Relaxed structures: Pd2CuIn

Films of Pd2CuIn with (11-20) faces were cut to different thicknesses. Each has the bulk's composition, and bare surfaces. The in-plane lattice was held at the bulk's, and all atoms relaxed.

Pd2CuIn (P3m1), relaxed in r2SCAN:
{"group": "P3m1", "cell": {"a": 2.937, "c": 8.504}, "sites": [["Cu", "1b", "1/3", "2/3", 0.2577], ["In", "1a", 0, 0, 0.005], ["Pd", "1a", 0, 0, 0.4874], ["Pd", "1c", "2/3", "1/3", 0.7499]]}

The (11-20) surface of Pd2CuIn (P3m1), 4.4 Å film, relaxed in r2SCAN:
12
Lattice="8.5023 0 0 0 5.0879 0 0 0 15.9006" pbc="T T F"
In 0.15 2.379 6.081
Pd 4.277 2.557 6.65
Pd 2.055 4.139 6.595
Cu 6.36 1.158 6.763
Pd 4.327 0.033 7.95
Pd 2.049 1.578 7.95
Cu 6.292 3.476 7.95
In 8.41 4.974 7.95
Cu 6.36 1.158 9.137
Pd 4.277 2.557 9.251
Pd 2.055 4.139 9.306
In 0.15 2.379 9.82

The (11-20) surface of Pd2CuIn (P3m1), 4.4 Å film, relaxed in PBEsol:
12
Lattice="8.4952 0 0 0 5.0257 0 0 0 15.9006" pbc="T T F"
In 0.133 2.361 6.12
Pd 2.071 4.091 6.607
Pd 4.274 2.528 6.664
Cu 6.346 1.12 6.766
Pd 4.308 0.03 7.95
Pd 2.06 1.566 7.95
Cu 6.295 3.442 7.95
In 8.414 4.918 7.95
Cu 6.346 1.12 9.134
Pd 4.274 2.528 9.236
Pd 2.071 4.091 9.293
In 0.133 2.361 9.78

The (11-20) surface of Pd2CuIn (P3m1), 5.8 Å film, relaxed in r2SCAN:
16
Lattice="8.5023 0 0 0 5.0879 0 0 0 17.351" pbc="T T F"
In 0.189 2.374 6.072
Pd 2.091 4.136 6.589
Pd 4.273 2.546 6.774
Cu 6.379 1.22 6.927
In 8.425 4.976 7.767
Pd 4.319 0.011 7.873
Pd 2.032 1.61 7.978
Cu 6.302 3.477 7.979
Cu 6.302 0.933 9.371
Pd 2.032 4.154 9.373
Pd 4.319 2.555 9.478
In 8.425 2.432 9.584
Cu 6.379 3.764 10.424
Pd 4.273 0.003 10.577
Pd 2.091 1.592 10.762
In 0.189 4.918 11.279

The (11-20) surface of Pd2CuIn (P3m1), 5.8 Å film, relaxed in PBEsol:
16
Lattice="8.4952 0 0 0 5.0257 0 0 0 17.351" pbc="T T F"
In 0.165 2.358 6.101
Pd 2.102 4.085 6.624
Pd 4.272 2.512 6.772
Cu 6.365 1.171 6.949
In 8.429 4.921 7.795
Pd 4.302 0.011 7.9
Pd 2.047 1.597 7.969
Cu 6.3 3.447 7.954
Cu 6.3 0.934 9.397
Pd 2.047 4.11 9.382
Pd 4.302 2.524 9.451
In 8.429 2.409 9.556
Cu 6.365 3.684 10.402
Pd 4.272 5.025 10.579
Pd 2.102 1.572 10.727
In 0.165 4.871 11.25

The (11-20) surface of Pd2CuIn (P3m1), 7.3 Å film, relaxed in r2SCAN:
20
Lattice="8.5023 0 0 0 5.0879 0 0 0 18.8013" pbc="T T F"
In 0.242 2.351 5.912
Pd 2.13 4.103 6.606
Pd 4.31 2.574 6.779
Cu 6.406 1.316 7.075
In 8.448 4.967 7.655
Pd 4.281 0.035 7.953
Pd 2.028 1.609 7.953
Cu 6.285 3.578 8.085
Cu 6.31 0.672 9.401
In 8.373 2.45 9.401
Pd 4.328 2.505 9.401
Pd 2.002 4.184 9.401
Cu 6.285 3.578 10.717
Pd 4.281 0.035 10.848
Pd 2.028 1.609 10.848
In 8.448 4.967 11.146
Cu 6.406 1.316 11.726
Pd 4.31 2.574 12.022
Pd 2.13 4.103 12.195
In 0.242 2.351 12.889

The (11-20) surface of Pd2CuIn (P3m1), 7.3 Å film, relaxed in PBEsol:
20
Lattice="8.4952 0 0 0 5.0257 0 0 0 18.8013" pbc="T T F"
In 0.24 2.324 5.947
Pd 2.138 4.061 6.641
Pd 4.299 2.541 6.802
Cu 6.392 1.275 7.059
In 8.438 4.905 7.676
Pd 4.273 0.035 7.974
Pd 2.04 1.591 7.968
Cu 6.281 3.525 8.094
Cu 6.303 0.698 9.401
In 8.376 2.42 9.401
Pd 4.305 2.488 9.401
Pd 2.014 4.139 9.401
Cu 6.281 3.525 10.707
Pd 4.273 0.035 10.827
Pd 2.04 1.591 10.833
In 8.438 4.905 11.125
Cu 6.392 1.275 11.742
Pd 4.299 2.541 12
Pd 2.138 4.061 12.16
In 0.24 2.324 12.854

The (11-20) surface of Pd2CuIn (P3m1), 8.7 Å film, relaxed in r2SCAN:
24
Lattice="8.5023 0 0 0 5.0879 0 0 0 20.2516" pbc="T T F"
In 2.532 1.393 5.42
Pd 2.059 4.09 6.488
Pd 4.259 2.726 6.855
In 8.325 5.01 7.31
Cu 6.24 1.399 7.418
Pd 4.064 0.164 7.991
Pd 1.823 1.659 7.992
Cu 6.121 3.874 8.154
In 8.139 2.491 9.181
Pd 1.692 4.245 9.366
Pd 3.979 2.599 9.481
Cu 6.033 0.877 9.696
Cu 6.033 3.421 10.555
Pd 3.979 0.055 10.771
Pd 1.692 1.701 10.886
In 8.139 5.035 11.071
Cu 6.121 1.33 12.098
Pd 4.064 2.708 12.261
Pd 1.823 4.203 12.26
Cu 6.24 3.943 12.834
In 8.325 2.466 12.941
Pd 4.259 0.182 13.396
Pd 2.059 1.546 13.764
In 2.532 3.937 14.832

The (11-20) surface of Pd2CuIn (P3m1), 8.7 Å film, relaxed in PBEsol:
24
Lattice="8.4952 0 0 0 5.0257 0 0 0 20.2516" pbc="T T F"
In 2.437 1.451 5.429
Pd 2.073 4.076 6.527
Pd 4.234 2.674 6.881
In 8.319 4.94 7.349
Cu 6.228 1.366 7.414
Pd 4.066 0.147 8.024
Pd 1.842 1.642 8.017
Cu 6.118 3.799 8.157
In 8.146 2.453 9.194
Pd 1.721 4.192 9.377
Pd 3.988 2.562 9.486
Cu 6.046 0.853 9.692
Cu 6.046 3.366 10.559
Pd 3.988 0.049 10.766
Pd 1.721 1.679 10.874
In 8.146 4.965 11.058
Cu 6.118 1.286 12.095
Pd 4.066 2.66 12.228
Pd 1.842 4.155 12.234
Cu 6.228 3.879 12.837
In 8.319 2.427 12.902
Pd 4.234 0.161 13.371
Pd 2.073 1.563 13.725
In 2.437 3.964 14.822
